Relaxed structures: Hf2Ir2Co2InGa

Biaxial strain was applied to Hf2Ir2Co2InGa in the (001) plane. Positive strain is tensile. The atoms and the rest of the lattice relaxed, so that the only stress is the imposed one.

Hf2Ir2Co2InGa (P-4m2), relaxed in r2SCAN (VASP):
{"group": "P-4m2", "cell": {"a": 4.575, "c": 5.925}, "sites": [["Co", "2g", 0, 0.5, 0.7358], ["Ga", "1d", 0, 0, 0.5], ["Hf", "1a", 0, 0, 0], ["Hf", "1b", 0.5, 0.5, 0], ["In", "1c", 0.5, 0.5, 0.5], ["Ir", "2g", 0, 0.5, 0.2454]]}

Hf2Ir2Co2InGa (P-4m2), relaxed in PBEsol (VASP):
{"group": "P-4m2", "cell": {"a": 4.554, "c": 5.884}, "sites": [["Co", "2g", 0, 0.5, 0.7372], ["Ga", "1d", 0, 0, 0.5], ["Hf", "1a", 0, 0, 0], ["Hf", "1b", 0.5, 0.5, 0], ["In", "1c", 0.5, 0.5, 0.5], ["Ir", "2g", 0, 0.5, 0.2471]]}

Hf2Ir2Co2InGa (P-4m2), -2% biaxial strain in the (001) plane, relaxed in r2SCAN (VASP):
{"group": "P-4m2", "cell": {"a": 4.482, "c": 6.038}, "sites": [["Co", "2g", 0, 0.5, 0.7374], ["Ga", "1d", 0, 0, 0.5], ["Hf", "1a", 0, 0, 0], ["Hf", "1b", 0.5, 0.5, 0], ["In", "1c", 0.5, 0.5, 0.5], ["Ir", "2g", 0, 0.5, 0.2454]]}

Hf2Ir2Co2InGa (P-4m2), -2% biaxial strain in the (001) plane, relaxed in PBEsol (VASP):
{"group": "P-4m2", "cell": {"a": 4.463, "c": 6.004}, "sites": [["Co", "2g", 0, 0.5, 0.7384], ["Ga", "1d", 0, 0, 0.5], ["Hf", "1a", 0, 0, 0], ["Hf", "1b", 0.5, 0.5, 0], ["In", "1c", 0.5, 0.5, 0.5], ["Ir", "2g", 0, 0.5, 0.2468]]}

Hf2Ir2Co2InGa (P-4m2), -1% biaxial strain in the (001) plane, relaxed in r2SCAN (VASP):
{"group": "P-4m2", "cell": {"a": 4.528, "c": 5.976}, "sites": [["Co", "2g", 0, 0.5, 0.7368], ["Ga", "1d", 0, 0, 0.5], ["Hf", "1a", 0, 0, 0], ["Hf", "1b", 0.5, 0.5, 0], ["In", "1c", 0.5, 0.5, 0.5], ["Ir", "2g", 0, 0.5, 0.2455]]}

Hf2Ir2Co2InGa (P-4m2), -1% biaxial strain in the (001) plane, relaxed in PBEsol (VASP):
{"group": "P-4m2", "cell": {"a": 4.508, "c": 5.937}, "sites": [["Co", "2g", 0, 0.5, 0.738], ["Ga", "1d", 0, 0, 0.5], ["Hf", "1a", 0, 0, 0], ["Hf", "1b", 0.5, 0.5, 0], ["In", "1c", 0.5, 0.5, 0.5], ["Ir", "2g", 0, 0.5, 0.247]]}

Hf2Ir2Co2InGa (P-4m2), +1% biaxial strain in the (001) plane, relaxed in r2SCAN (VASP):
{"group": "P-4m2", "cell": {"a": 4.619, "c": 5.883}, "sites": [["Co", "2g", 0, 0.5, 0.7346], ["Ga", "1d", 0, 0, 0.5], ["Hf", "1a", 0, 0, 0], ["Hf", "1b", 0.5, 0.5, 0], ["In", "1c", 0.5, 0.5, 0.5], ["Ir", "2g", 0, 0.5, 0.2453]]}

Hf2Ir2Co2InGa (P-4m2), +1% biaxial strain in the (001) plane, relaxed in PBEsol (VASP):
{"group": "P-4m2", "cell": {"a": 4.599, "c": 5.839}, "sites": [["Co", "2g", 0, 0.5, 0.7362], ["Ga", "1d", 0, 0, 0.5], ["Hf", "1a", 0, 0, 0], ["Hf", "1b", 0.5, 0.5, 0], ["In", "1c", 0.5, 0.5, 0.5], ["Ir", "2g", 0, 0.5, 0.247]]}

Hf2Ir2Co2InGa (P-4m2), +2% biaxial strain in the (001) plane, relaxed in r2SCAN (VASP):
{"group": "P-4m2", "cell": {"a": 4.665, "c": 5.845}, "sites": [["Co", "2g", 0, 0.5, 0.7333], ["Ga", "1d", 0, 0, 0.5], ["Hf", "1a", 0, 0, 0], ["Hf", "1b", 0.5, 0.5, 0], ["In", "1c", 0.5, 0.5, 0.5], ["Ir", "2g", 0, 0.5, 0.2451]]}

Hf2Ir2Co2InGa (P-4m2), +2% biaxial strain in the (001) plane, relaxed in PBEsol (VASP):
{"group": "P-4m2", "cell": {"a": 4.645, "c": 5.8}, "sites": [["Co", "2g", 0, 0.5, 0.7351], ["Ga", "1d", 0, 0, 0.5], ["Hf", "1a", 0, 0, 0], ["Hf", "1b", 0.5, 0.5, 0], ["In", "1c", 0.5, 0.5, 0.5], ["Ir", "2g", 0, 0.5, 0.2469]]}

Hf2Ir2Co2InGa (P-4m2), +2% biaxial strain in the (001) plane, other dimensions held, relaxed in r2SCAN (VASP):
{"group": "P-4m2", "cell": {"a": 4.665, "c": 5.926}, "sites": [["Co", "2g", 0, 0.5, 0.7336], ["Ga", "1d", 0, 0, 0.5], ["Hf", "1a", 0, 0, 0], ["Hf", "1b", 0.5, 0.5, 0], ["In", "1c", 0.5, 0.5, 0.5], ["Ir", "2g", 0, 0.5, 0.2435]]}

Hf2Ir2Co2InGa (P-4m2), +2% biaxial strain in the (001) plane, other dimensions held, relaxed in PBEsol (VASP):
{"group": "P-4m2", "cell": {"a": 4.645, "c": 5.884}, "sites": [["Co", "2g", 0, 0.5, 0.7355], ["Ga", "1d", 0, 0, 0.5], ["Hf", "1a", 0, 0, 0], ["Hf", "1b", 0.5, 0.5, 0], ["In", "1c", 0.5, 0.5, 0.5], ["Ir", "2g", 0, 0.5, 0.2453]]}
